Crystal record: SrVNO2 (Ima2)

This crystal was built from SrNbNO2 (Ima2) by replacing Nb by V.

How was it computed?
Our DFT code relaxed the cell in HSE06, with our DFT code's soft PAW datasets, plane waves to 420 eV, Gaussian smearing of 0.02 eV, and energies, forces and stresses corrected to twice the k-points along each axis by r2SCAN's change. That geometry also served for the hybrid DD-RSH-CAM+SOC (our DFT code). A copy was also relaxed with r2SCAN (our DFT code).

Computing times, on virtual CPUs of a shared Intel Xeon server
Method | k-points | One run
HSE06 (our DFT code) | 4×4×4 | 2.6 min on 1 CPU
r2SCAN (our DFT code) | 6×6×6 | 1.7 min on 1 CPU
r2SCAN (our DFT code, second run) | 6×6×6 | 70 s on 1 CPU
mBEEF (VASP) | 6×6×6 | not given
DD-RSH-CAM+SOC (our DFT code) | 3×3×3 | 5 min on 2 CPUs
G0W0@r2SCAN (VASP) | 3×3×3 | not given
evGW@r2SCAN (VASP) | 3×3×3 | not given
One run is the wall time to compute the 10-atom cell from scratch, at fixed geometry with those k-points, plus any analysis of its bands, orbitals and charges, which differs between methods. One run of DD-RSH-CAM+SOC (our DFT code) leaves out the run for its permittivity. Semilocal runs correct the energies, forces and stresses of HSE06 (our DFT code) for a coarse k-mesh, and a single run's time leaves them out.

DD-RSH-CAM is a range-separated dielectric-dependent hybrid on PBE, with full exact exchange at short range and a share 1/ε∞ at long range. Its range is here the published mean, and isn't fitted. By the cell's electronic permittivity in r2SCAN, 1/ε∞ is 17.0%.

What does the calculation predict?
Property | HSE06 | r2SCAN | DD-RSH-CAM+SOC
Band gap (eV) | 2.95 | 1.69 | 3.63
Formation energy (eV/atom) | −2.199 | −2.376 | n/a
Volume per atom (Å³) | 12.05 | 12.03 | n/a
Harmonic-mean electron mass (m_e) | n/a | 0.872 | n/a
Harmonic-mean hole mass (m_e) | n/a | 1.30 | n/a

In HSE06 the gap is nearly direct. evGW@r2SCAN tends to overestimate gaps. The self-consistent evGW@r2SCAN in the program VASP gives a band gap of 3.87 eV.

What is known of its stability?
At 0 K, HSE06 finds a vibration that is very soft or unstable.

Where are the atoms?
The crystal is orthorhombic (Ima2). Its primitive cell in extended XYZ format, in Å:
10
Lattice="-3.7205 2.7989 2.8918 3.7205 -2.7989 2.8918 3.7205 2.7989 -2.8918" pbc="T T T"
N 1.86 1.275 4.158
N 1.86 1.524 1.266
O 0 0 2.583
O 3.72 0 2.583
O 1.86 -1.368 3.953
O 1.86 4.166 1.061
Sr 0 0 0.01
Sr 3.72 0 0.01
V 1.86 0.093 3.019
V 1.86 2.706 0.127